Relaxed structures: MoRu7

In MoRu7, every Mo atom was replaced by Ti, Nb or Ta. Each began in the structure of MoRu7, and the atoms and the lattice relaxed within its symmetry.

MoRu7 (P-6m2), relaxed in optB86b-vdW (VASP):
{"group": "P-6m2", "cell": {"a": 2.715, "c": 17.233}, "sites": [["Mo", "1e", "2/3", "1/3", 0], ["Ru", "1f", "2/3", "1/3", 0.5], ["Ru", "2h", "1/3", "2/3", 0.1294], ["Ru", "2h", "1/3", "2/3", 0.3761], ["Ru", "2i", "2/3", "1/3", 0.2534]]}

MoRu7 (P-6m2), relaxed in BEEF-vdW (VASP):
{"group": "P-6m2", "cell": {"a": 2.741, "c": 17.4}, "sites": [["Mo", "1e", "2/3", "1/3", 0], ["Ru", "1f", "2/3", "1/3", 0.5], ["Ru", "2h", "1/3", "2/3", 0.1288], ["Ru", "2h", "1/3", "2/3", 0.376], ["Ru", "2i", "2/3", "1/3", 0.2532]]}

MoRu7 (P-6m2), relaxed in r2SCAN+D3(BJ) (our DFT code):
{"group": "P-6m2", "cell": {"a": 2.705, "c": 17.175}, "sites": [["Mo", "1e", "2/3", "1/3", 0], ["Ru", "1f", "2/3", "1/3", 0.5], ["Ru", "2h", "1/3", "2/3", 0.1294], ["Ru", "2h", "1/3", "2/3", 0.3761], ["Ru", "2i", "2/3", "1/3", 0.2535]]}

MoRu7 (P-6m2), relaxed in HSE06 (our DFT code):
{"group": "P-6m2", "cell": {"a": 2.697, "c": 17.106}, "sites": [["Mo", "1e", "2/3", "1/3", 0], ["Ru", "1f", "2/3", "1/3", 0.5], ["Ru", "2h", "1/3", "2/3", 0.1294], ["Ru", "2h", "1/3", "2/3", 0.3758], ["Ru", "2i", "2/3", "1/3", 0.2537]]}

MoRu7 (P-6m2), relaxed in WC (SIESTA):
{"group": "P-6m2", "cell": {"a": 2.713, "c": 17.233}, "sites": [["Mo", "1e", "2/3", "1/3", 0], ["Ru", "1f", "2/3", "1/3", 0.5], ["Ru", "2h", "1/3", "2/3", 0.1292], ["Ru", "2h", "1/3", "2/3", 0.3761], ["Ru", "2i", "2/3", "1/3", 0.2533]]}

TiRu7 (P-6m2), unstable to distortion according to a learned potential, relaxed in PBEsol (our DFT code):
{"group": "P-6m2", "cell": {"a": 2.703, "c": 17.186}, "sites": [["Ru", "1f", "2/3", "1/3", 0.5], ["Ru", "2h", "1/3", "2/3", 0.1311], ["Ru", "2h", "1/3", "2/3", 0.376], ["Ru", "2i", "2/3", "1/3", 0.2538], ["Ti", "1e", "2/3", "1/3", 0]]}

TiRu7 (P-6m2), unstable to distortion according to a learned potential, relaxed in optB86b-vdW (VASP):
{"group": "P-6m2", "cell": {"a": 2.715, "c": 17.245}, "sites": [["Ru", "1f", "2/3", "1/3", 0.5], ["Ru", "2h", "1/3", "2/3", 0.1309], ["Ru", "2h", "1/3", "2/3", 0.376], ["Ru", "2i", "2/3", "1/3", 0.2538], ["Ti", "1e", "2/3", "1/3", 0]]}

TiRu7 (P-6m2), unstable to distortion according to a learned potential, relaxed in BEEF-vdW (VASP):
{"group": "P-6m2", "cell": {"a": 2.745, "c": 17.374}, "sites": [["Ru", "1f", "2/3", "1/3", 0.5], ["Ru", "2h", "1/3", "2/3", 0.1298], ["Ru", "2h", "1/3", "2/3", 0.3757], ["Ru", "2i", "2/3", "1/3", 0.2532], ["Ti", "1e", "2/3", "1/3", 0]]}

TiRu7 (P-6m2), unstable to distortion according to a learned potential, relaxed in r2SCAN+D3(BJ) (our DFT code):
{"group": "P-6m2", "cell": {"a": 2.71, "c": 17.131}, "sites": [["Ru", "1f", "2/3", "1/3", 0.5], ["Ru", "2h", "1/3", "2/3", 0.1299], ["Ru", "2h", "1/3", "2/3", 0.3757], ["Ru", "2i", "2/3", "1/3", 0.2533], ["Ti", "1e", "2/3", "1/3", 0]]}

TiRu7 (P-6m2), unstable to distortion according to a learned potential, relaxed in HSE06 (our DFT code):
{"group": "P-6m2", "cell": {"a": 2.712, "c": 16.961}, "sites": [["Ru", "1f", "2/3", "1/3", 0.5], ["Ru", "2h", "1/3", "2/3", 0.128], ["Ru", "2h", "1/3", "2/3", 0.3753], ["Ru", "2i", "2/3", "1/3", 0.2523], ["Ti", "1e", "2/3", "1/3", 0]]}

NbRu7 (P-6m2), relaxed in PBEsol (our DFT code):
{"group": "P-6m2", "cell": {"a": 2.711, "c": 17.378}, "sites": [["Nb", "1e", "2/3", "1/3", 0], ["Ru", "1f", "2/3", "1/3", 0.5], ["Ru", "2h", "1/3", "2/3", 0.1359], ["Ru", "2h", "1/3", "2/3", 0.3776], ["Ru", "2i", "2/3", "1/3", 0.2568]]}

NbRu7 (P-6m2), relaxed in optB86b-vdW (VASP):
{"group": "P-6m2", "cell": {"a": 2.726, "c": 17.455}, "sites": [["Nb", "1e", "2/3", "1/3", 0], ["Ru", "1f", "2/3", "1/3", 0.5], ["Ru", "2h", "1/3", "2/3", 0.1365], ["Ru", "2h", "1/3", "2/3", 0.3778], ["Ru", "2i", "2/3", "1/3", 0.2572]]}

NbRu7 (P-6m2), relaxed in BEEF-vdW (VASP):
{"group": "P-6m2", "cell": {"a": 2.751, "c": 17.597}, "sites": [["Nb", "1e", "2/3", "1/3", 0], ["Ru", "1f", "2/3", "1/3", 0.5], ["Ru", "2h", "1/3", "2/3", 0.1352], ["Ru", "2h", "1/3", "2/3", 0.3775], ["Ru", "2i", "2/3", "1/3", 0.2565]]}

NbRu7 (P-6m2), relaxed in r2SCAN+D3(BJ) (our DFT code):
{"group": "P-6m2", "cell": {"a": 2.714, "c": 17.388}, "sites": [["Nb", "1e", "2/3", "1/3", 0], ["Ru", "1f", "2/3", "1/3", 0.5], ["Ru", "2h", "1/3", "2/3", 0.1361], ["Ru", "2h", "1/3", "2/3", 0.3776], ["Ru", "2i", "2/3", "1/3", 0.2569]]}

NbRu7 (P-6m2), relaxed in HSE06 (our DFT code):
{"group": "P-6m2", "cell": {"a": 2.704, "c": 17.353}, "sites": [["Nb", "1e", "2/3", "1/3", 0], ["Ru", "1f", "2/3", "1/3", 0.5], ["Ru", "2h", "1/3", "2/3", 0.1369], ["Ru", "2h", "1/3", "2/3", 0.3775], ["Ru", "2i", "2/3", "1/3", 0.2576]]}

TaRu7 (P-6m2), relaxed in PBEsol (our DFT code):
{"group": "P-6m2", "cell": {"a": 2.716, "c": 17.347}, "sites": [["Ru", "1f", "2/3", "1/3", 0.5], ["Ru", "2h", "1/3", "2/3", 0.1357], ["Ru", "2h", "1/3", "2/3", 0.3775], ["Ru", "2i", "2/3", "1/3", 0.2566], ["Ta", "1e", "2/3", "1/3", 0]]}

TaRu7 (P-6m2), relaxed in optB86b-vdW (VASP):
{"group": "P-6m2", "cell": {"a": 2.73, "c": 17.413}, "sites": [["Ru", "1f", "2/3", "1/3", 0.5], ["Ru", "2h", "1/3", "2/3", 0.1358], ["Ru", "2h", "1/3", "2/3", 0.3776], ["Ru", "2i", "2/3", "1/3", 0.2568], ["Ta", "1e", "2/3", "1/3", 0]]}

TaRu7 (P-6m2), relaxed in BEEF-vdW (VASP):
{"group": "P-6m2", "cell": {"a": 2.758, "c": 17.567}, "sites": [["Ru", "1f", "2/3", "1/3", 0.5], ["Ru", "2h", "1/3", "2/3", 0.135], ["Ru", "2h", "1/3", "2/3", 0.3774], ["Ru", "2i", "2/3", "1/3", 0.2564], ["Ta", "1e", "2/3", "1/3", 0]]}

TaRu7 (P-6m2), relaxed in r2SCAN+D3(BJ) (our DFT code):
{"group": "P-6m2", "cell": {"a": 2.72, "c": 17.348}, "sites": [["Ru", "1f", "2/3", "1/3", 0.5], ["Ru", "2h", "1/3", "2/3", 0.1356], ["Ru", "2h", "1/3", "2/3", 0.3775], ["Ru", "2i", "2/3", "1/3", 0.2567], ["Ta", "1e", "2/3", "1/3", 0]]}

TaRu7 (P-6m2), relaxed in HSE06 (our DFT code):
{"group": "P-6m2", "cell": {"a": 2.713, "c": 17.304}, "sites": [["Ru", "1f", "2/3", "1/3", 0.5], ["Ru", "2h", "1/3", "2/3", 0.1366], ["Ru", "2h", "1/3", "2/3", 0.3775], ["Ru", "2i", "2/3", "1/3", 0.2572], ["Ta", "1e", "2/3", "1/3", 0]]}

TaRu7 (P-6m2), relaxed in WC (SIESTA):
{"group": "P-6m2", "cell": {"a": 2.725, "c": 17.408}, "sites": [["Ru", "1f", "2/3", "1/3", 0.5], ["Ru", "2h", "1/3", "2/3", 0.1353], ["Ru", "2h", "1/3", "2/3", 0.3775], ["Ru", "2i", "2/3", "1/3", 0.2565], ["Ta", "1e", "2/3", "1/3", 0]]}
